Crystal record: VPd (P4/nmm)

This crystal was built from TaPd (P4/nmm) by replacing Ta by V.

How was it computed?
Our DFT code relaxed the cell in r2SCAN, with our DFT code's soft PAW datasets, plane waves to 500 eV, Gaussian smearing of 0.1 eV. A copy was also relaxed with PBEsol (our DFT code).

Computing times, on virtual CPUs of a shared Intel Xeon server
Method | k-points | One run
r2SCAN (our DFT code) | 11×11×6 | 37 s on 1 CPU
r2SCAN (VASP) | 11×11×6 | not given
PBEsol (our DFT code) | 11×11×6 | 24 s on 1 CPU
SCAN (GPAW) | 11×11×6 | not given
MS-PBEl (VASP) | 11×11×6 | not given
HSE06 (our DFT code) | 9×9×5 | 75 s on 2 CPUs
One run is the wall time to compute the 4-atom cell from scratch, at fixed geometry with those k-points, plus any analysis of its bands, orbitals and charges, which differs between methods.

The plasma energy is the unscreened one, from the bands' slopes on the Fermi surface, which was sampled on a fine grid of its own, and not on the k-mesh. It is not the plasmon's energy, which is shifted by transitions between bands. Among metals that have been measured, Drude fits to optical data mostly come within 10% of such values for simple and noble metals. They are up to about 40% lower for transition metals and their compounds, and lower still for strongly correlated ones. The mean over directions is a root mean square, and can be far from the value in any one direction: here the values in the basal plane and along c differ by a factor of up to 1.6. The product ρλ of resistivity and mean free path follows from the Fermi surface alone, which was sampled on a fine grid of its own, and not on the k-mesh. It assumes one mean free path λ for all electrons, and gives neither ρ nor λ by itself. The smaller it is, the less resistivity a thin film's or wire's surfaces add. As a guide to real films it is rough: among metals that have been measured, fits to resistivity against thickness match it for some, and are larger for most, at times tenfold. The mean over directions is a harmonic one, and can be far from the value in any one direction: here the values in the basal plane and along c differ by a factor of up to 2.7.

What does the calculation predict?
Method | Formation energy (eV/atom) | Volume per atom (Å³) | Drude plasma energy (mean over directions), in eV | Resistivity times mean free path, ρλ (mean over directions), in 10⁻¹⁶ Ω m²
r2SCAN | −0.201 | 14.14 | 5.08 | 8.2
PBEsol | −0.194 | 13.85 | 4.90 | 8.4

It has no band gap in r2SCAN, and the states at the Fermi level are mainly V d. It has none in HSE06 either.

What is known of its stability?
At 0 K, PBEsol finds it unstable against strain.

Where are the atoms?
The crystal is tetragonal (P4/nmm). Its primitive cell in extended XYZ format, in Å:
4
Lattice="3.054 0 0 0 3.054 0 0 0 6.0627" pbc="T T T"
Pd 1.527 0 3.934
Pd 0 1.527 2.129
V 1.527 0 0.739
V 0 1.527 5.324